Relaxed structures: In3Ga

Hydrostatic pressure was applied to In3Ga. The atoms and the lattice relaxed at each pressure.

In3Ga (Cmmm), at 1 GPa, relaxed in PBEsol:
{"group": "Cmmm", "cell": {"a": 4.52, "b": 4.884, "c": 8.408}, "sites": [["Ga", "2d", 0, 0, 0.5], ["In", "2a", 0, 0, 0], ["In", "4l", 0, 0.5, 0.2715]]}

In3Ga (Cmmm), at 2 GPa, relaxed in PBEsol:
{"group": "Cmmm", "cell": {"a": 4.492, "b": 4.852, "c": 8.363}, "sites": [["Ga", "2d", 0, 0, 0.5], ["In", "2a", 0, 0, 0], ["In", "4l", 0, 0.5, 0.2713]]}

In3Ga (Cmmm), at 3 GPa, relaxed in PBEsol:
{"group": "Cmmm", "cell": {"a": 4.464, "b": 4.825, "c": 8.322}, "sites": [["Ga", "2d", 0, 0, 0.5], ["In", "2a", 0, 0, 0], ["In", "4l", 0, 0.5, 0.2711]]}

In3Ga (Cmmm), at 4 GPa, relaxed in PBEsol:
{"group": "Cmmm", "cell": {"a": 4.439, "b": 4.8, "c": 8.283}, "sites": [["Ga", "2d", 0, 0, 0.5], ["In", "2a", 0, 0, 0], ["In", "4l", 0, 0.5, 0.271]]}
